Relaxed structures: ScAgTe2

The crystal structure of ScAgTe2 was changed from P-3m1 to P-4m2 or R3m. The composition was held, and the atoms and the lattice relaxed within each structure's symmetry.

ScAgTe2 (P-3m1), relaxed in HSE06+D3 (VASP):
{"group": "P-3m1", "cell": {"a": 4.175, "c": 6.882}, "sites": [["Ag", "1a", 0, 0, 0], ["Sc", "1b", 0, 0, 0.5], ["Te", "2d", "1/3", "2/3", 0.2588]]}

ScAgTe2 (P-3m1), relaxed in rev-vdW-DF2 (Quantum ESPRESSO):
{"group": "P-3m1", "cell": {"a": 4.19, "c": 6.808}, "sites": [["Ag", "1a", 0, 0, 0], ["Sc", "1b", 0, 0, 0.5], ["Te", "2d", "1/3", "2/3", 0.2558]]}

ScAgTe2 (P-3m1), relaxed in r2SCAN+D3(BJ) (VASP):
{"group": "P-3m1", "cell": {"a": 4.183, "c": 6.842}, "sites": [["Ag", "1a", 0, 0, 0], ["Sc", "1b", 0, 0, 0.5], ["Te", "2d", "1/3", "2/3", 0.2561]]}

ScAgTe2 (P-4m2), unstable to distortion according to a learned potential, relaxed in HSE06+D3 (VASP):
{"group": "P-4m2", "cell": {"a": 4.575, "c": 6.052}, "sites": [["Ag", "1a", 0, 0, 0], ["Sc", "1b", 0.5, 0.5, 0], ["Te", "2g", 0, 0.5, 0.272]]}

ScAgTe2 (P-4m2), unstable to distortion according to a learned potential, relaxed in rev-vdW-DF2 (Quantum ESPRESSO):
{"group": "P-4m2", "cell": {"a": 4.512, "c": 6.091}, "sites": [["Ag", "1a", 0, 0, 0], ["Sc", "1b", 0.5, 0.5, 0], ["Te", "2g", 0, 0.5, 0.278]]}

ScAgTe2 (P-4m2), unstable to distortion according to a learned potential, relaxed in r2SCAN+D3(BJ) (VASP):
{"group": "P-4m2", "cell": {"a": 4.548, "c": 5.997}, "sites": [["Ag", "1a", 0, 0, 0], ["Sc", "1b", 0.5, 0.5, 0], ["Te", "2g", 0, 0.5, 0.2773]]}

ScAgTe2 (P-4m2), unstable to distortion according to a learned potential, relaxed in BEEF-vdW (VASP) (doubtful: it relaxed to a cell whose proportions differ from the given one's by over 8%):
{"group": "P-4m2", "cell": {"a": 4.601, "c": 6.658}, "sites": [["Ag", "1a", 0, 0, 0], ["Sc", "1b", 0.5, 0.5, 0], ["Te", "2g", 0, 0.5, 0.255]]}

ScAgTe2 (P-4m2), unstable to distortion according to a learned potential, relaxed in LDA (GPAW):
{"group": "P-4m2", "cell": {"a": 4.409, "c": 5.934}, "sites": [["Ag", "1a", 0, 0, 0], ["Sc", "1b", 0.5, 0.5, 0], ["Te", "2g", 0, 0.5, 0.2815]]}

ScAgTe2 (R3m), relaxed in HSE06+D3 (VASP):
{"group": "R3m", "cell": {"a": 4.22, "c": 22.332}, "sites": [["Ag", "3a", 0, 0, 0], ["Sc", "3a", 0, 0, 0.8563], ["Te", "3a", 0, 0, 0.1205], ["Te", "3a", 0, 0, 0.5999]]}

ScAgTe2 (R3m), relaxed in rev-vdW-DF2 (Quantum ESPRESSO):
{"group": "R3m", "cell": {"a": 4.233, "c": 22.229}, "sites": [["Ag", "3a", 0, 0, 0.0012], ["Sc", "3a", 0, 0, 0.1432], ["Te", "3a", 0, 0, 0.3993], ["Te", "3a", 0, 0, 0.8796]]}

ScAgTe2 (R3m), relaxed in BEEF-vdW (VASP):
{"group": "R3m", "cell": {"a": 4.299, "c": 22.76}, "sites": [["Ag", "3a", 0, 0, 0], ["Sc", "3a", 0, 0, 0.8564], ["Te", "3a", 0, 0, 0.1213], ["Te", "3a", 0, 0, 0.599]]}

ScAgTe2 (R3m), relaxed in LDA (GPAW):
{"group": "R3m", "cell": {"a": 4.159, "c": 21.607}, "sites": [["Ag", "3a", 0, 0, 0.0025], ["Sc", "3a", 0, 0, 0.1428], ["Te", "3a", 0, 0, 0.3976], ["Te", "3a", 0, 0, 0.8805]]}
